Relaxed structures: HfTi2SiC4

In HfTi2SiC4, one Ti atom in 8 (site 1 of 2) was replaced by Zr or In. All runs used one cell of 32 atoms, in which the atoms and the lattice relaxed.

HfTi2SiC4 (P3m1), relaxed in HISS:
{"group": "P3m1", "cell": {"a": 3.356, "c": 10.512}, "sites": [["C", "1a", 0, 0, 0.2583], ["C", "1b", "1/3", "2/3", 0.0141], ["C", "1b", "1/3", "2/3", 0.5065], ["C", "1c", "2/3", "1/3", 0.7307], ["Hf", "1b", "1/3", "2/3", 0.8035], ["Si", "1c", "2/3", "1/3", 0.556], ["Ti", "1a", 0, 0, 0.069], ["Ti", "1b", "1/3", "2/3", 0.3099]]}

Zr substituting for Ti (site 1 of 2) in HfTi2SiC4 (P3m1), 1 in 8, relaxed in r2SCAN:
{"group": "P3m1", "cell": {"a": 6.757, "c": 10.709}, "sites": [["C", "1a", 0, 0, 0.7305], ["C", "1b", "1/3", "2/3", 0.2717], ["C", "1c", "2/3", "1/3", 0.4952], ["C", "1c", "2/3", "1/3", 0.9829], ["C", "3d", 0.0024, 0.5012, 0.742], ["C", "3d", 0.167, 0.3339, 0.4896], ["C", "3d", 0.1737, 0.3474, 0.9957], ["C", "3d", 0.3377, 0.1689, 0.2697], ["Hf", "1c", "2/3", "1/3", 0.1915], ["Hf", "3d", 0.1675, 0.335, 0.2005], ["Si", "1b", "1/3", "2/3", 0.4429], ["Si", "3d", 0.3359, 0.168, 0.4426], ["Ti", "1c", "2/3", "1/3", 0.6923], ["Ti", "3d", 0.0035, 0.5017, 0.9325], ["Ti", "3d", 0.168, 0.3359, 0.6837], ["Zr", "1a", 0, 0, 0.9323]]}

Zr substituting for Ti (site 1 of 2) in HfTi2SiC4 (P3m1), 1 in 8, relaxed in PBEsol:
{"group": "P3m1", "cell": {"a": 6.731, "c": 10.608}, "sites": [["C", "1a", 0, 0, 0.7303], ["C", "1b", "1/3", "2/3", 0.2717], ["C", "1c", "2/3", "1/3", 0.497], ["C", "1c", "2/3", "1/3", 0.9776], ["C", "3d", 0.0031, 0.5015, 0.7415], ["C", "3d", 0.1668, 0.3336, 0.4897], ["C", "3d", 0.1738, 0.3476, 0.9945], ["C", "3d", 0.3395, 0.1697, 0.2695], ["Hf", "1c", "2/3", "1/3", 0.188], ["Hf", "3d", 0.1674, 0.3348, 0.2], ["Si", "1b", "1/3", "2/3", 0.4448], ["Si", "3d", 0.3367, 0.1683, 0.4444], ["Ti", "1c", "2/3", "1/3", 0.6953], ["Ti", "3d", 0.0041, 0.5021, 0.9323], ["Ti", "3d", 0.168, 0.3359, 0.6848], ["Zr", "1a", 0, 0, 0.9331]]}

Zr substituting for Ti (site 1 of 2) in HfTi2SiC4 (P3m1), 1 in 8, relaxed in HSE06:
{"group": "P3m1", "cell": {"a": 6.753, "c": 10.656}, "sites": [["C", "1a", 0, 0, 0.7302], ["C", "1b", "1/3", "2/3", 0.2719], ["C", "1c", "2/3", "1/3", 0.4967], ["C", "1c", "2/3", "1/3", 0.9802], ["C", "3d", 0.0027, 0.5014, 0.7416], ["C", "3d", 0.167, 0.334, 0.4904], ["C", "3d", 0.1738, 0.3475, 0.9944], ["C", "3d", 0.3383, 0.1691, 0.2697], ["Hf", "1c", "2/3", "1/3", 0.1908], ["Hf", "3d", 0.1676, 0.3351, 0.2009], ["Si", "1b", "1/3", "2/3", 0.4436], ["Si", "3d", 0.3363, 0.1682, 0.4433], ["Ti", "1c", "2/3", "1/3", 0.6936], ["Ti", "3d", 0.004, 0.502, 0.9317], ["Ti", "3d", 0.1679, 0.3358, 0.6842], ["Zr", "1a", 0, 0, 0.9319]]}

Zr substituting for Ti (site 1 of 2) in HfTi2SiC4 (P3m1), 1 in 8, relaxed in HISS:
{"group": "P3m1", "cell": {"a": 6.734, "c": 10.621}, "sites": [["C", "1a", 0, 0, 0.73], ["C", "1b", "1/3", "2/3", 0.272], ["C", "1c", "2/3", "1/3", 0.4965], ["C", "1c", "2/3", "1/3", 0.981], ["C", "3d", 0.0027, 0.5013, 0.7417], ["C", "3d", 0.167, 0.334, 0.4905], ["C", "3d", 0.1738, 0.3477, 0.9946], ["C", "3d", 0.3379, 0.169, 0.2697], ["Hf", "1c", "2/3", "1/3", 0.1916], ["Hf", "3d", 0.1677, 0.3353, 0.2014], ["Si", "1b", "1/3", "2/3", 0.4432], ["Si", "3d", 0.3362, 0.1681, 0.4429], ["Ti", "1c", "2/3", "1/3", 0.6933], ["Ti", "3d", 0.0041, 0.502, 0.9316], ["Ti", "3d", 0.1679, 0.3357, 0.6839], ["Zr", "1a", 0, 0, 0.9316]]}

In substituting for Ti (site 1 of 2) in HfTi2SiC4 (P3m1), 1 in 8, spin-polarized, relaxed in r2SCAN:
{"group": "P3m1", "cell": {"a": 6.756, "c": 10.705}, "sites": [["C", "1a", 0, 0, 0.7228], ["C", "1b", "1/3", "2/3", 0.274], ["C", "1c", "2/3", "1/3", 0.4924], ["C", "1c", "2/3", "1/3", 0.9861], ["C", "3d", 0.0005, 0.5003, 0.7409], ["C", "3d", 0.1669, 0.3338, 0.4899], ["C", "3d", 0.1788, 0.3577, 0.997], ["C", "3d", 0.3368, 0.1684, 0.2696], ["Hf", "1c", "2/3", "1/3", 0.1899], ["Hf", "3d", 0.168, 0.336, 0.1989], ["In", "1a", 0, 0, 0.9307], ["Si", "1b", "1/3", "2/3", 0.4456], ["Si", "3d", 0.3346, 0.1673, 0.4431], ["Ti", "1c", "2/3", "1/3", 0.6928], ["Ti", "3d", 0.0032, 0.5016, 0.9319], ["Ti", "3d", 0.1675, 0.3351, 0.6864]]}

In substituting for Ti (site 1 of 2) in HfTi2SiC4 (P3m1), 1 in 8, spin-polarized, relaxed in PBEsol:
{"group": "P3m1", "cell": {"a": 6.731, "c": 10.601}, "sites": [["C", "1a", 0, 0, 0.721], ["C", "1b", "1/3", "2/3", 0.2737], ["C", "1c", "2/3", "1/3", 0.4941], ["C", "1c", "2/3", "1/3", 0.983], ["C", "3d", 0.0006, 0.5003, 0.7405], ["C", "3d", 0.167, 0.3339, 0.4904], ["C", "3d", 0.1786, 0.3572, 0.995], ["C", "3d", 0.3375, 0.1688, 0.27], ["Hf", "1c", "2/3", "1/3", 0.1881], ["Hf", "3d", 0.1678, 0.3356, 0.1981], ["In", "1a", 0, 0, 0.93], ["Si", "1b", "1/3", "2/3", 0.4474], ["Si", "3d", 0.3353, 0.1676, 0.4454], ["Ti", "1c", "2/3", "1/3", 0.6947], ["Ti", "3d", 0.0033, 0.5016, 0.9315], ["Ti", "3d", 0.1677, 0.3354, 0.6878]]}

In substituting for Ti (site 1 of 2) in HfTi2SiC4 (P3m1), 1 in 8, spin-polarized, relaxed in HSE06:
{"group": "P3m1", "cell": {"a": 6.754, "c": 10.637}, "sites": [["C", "1a", 0, 0, 0.7219], ["C", "1b", "1/3", "2/3", 0.275], ["C", "1c", "2/3", "1/3", 0.4921], ["C", "1c", "2/3", "1/3", 0.9827], ["C", "3d", 0.0004, 0.5002, 0.7403], ["C", "3d", 0.1668, 0.3335, 0.491], ["C", "3d", 0.1792, 0.3585, 0.9959], ["C", "3d", 0.3378, 0.1689, 0.2693], ["Hf", "1c", "2/3", "1/3", 0.1882], ["Hf", "3d", 0.1684, 0.3368, 0.1995], ["In", "1a", 0, 0, 0.931], ["Si", "1b", "1/3", "2/3", 0.4474], ["Si", "3d", 0.3334, 0.1667, 0.4437], ["Ti", "1c", "2/3", "1/3", 0.6946], ["Ti", "3d", 0.0041, 0.5021, 0.9313], ["Ti", "3d", 0.1673, 0.3346, 0.6874]]}

In substituting for Ti (site 1 of 2) in HfTi2SiC4 (P3m1), 1 in 8, spin-polarized, relaxed in HISS:
{"group": "P3m1", "cell": {"a": 6.739, "c": 10.607}, "sites": [["C", "1a", 0, 0, 0.723], ["C", "1b", "1/3", "2/3", 0.2726], ["C", "1c", "2/3", "1/3", 0.4854], ["C", "1c", "2/3", "1/3", 0.9804], ["C", "3d", 0.1666, 0.3332, 0.4918], ["C", "3d", 0.1788, 0.3576, 0.9964], ["C", "3d", 0.3402, 0.1701, 0.2701], ["C", "3d", 0.5004, 0.0008, 0.7402], ["Hf", "1c", "2/3", "1/3", 0.1878], ["Hf", "3d", 0.1683, 0.3366, 0.2002], ["In", "1a", 0, 0, 0.9319], ["Si", "1b", "1/3", "2/3", 0.4439], ["Si", "3d", 0.3265, 0.1633, 0.4428], ["Ti", "1c", "2/3", "1/3", 0.6999], ["Ti", "3d", 0.0056, 0.5028, 0.9319], ["Ti", "3d", 0.1665, 0.333, 0.6878]]}
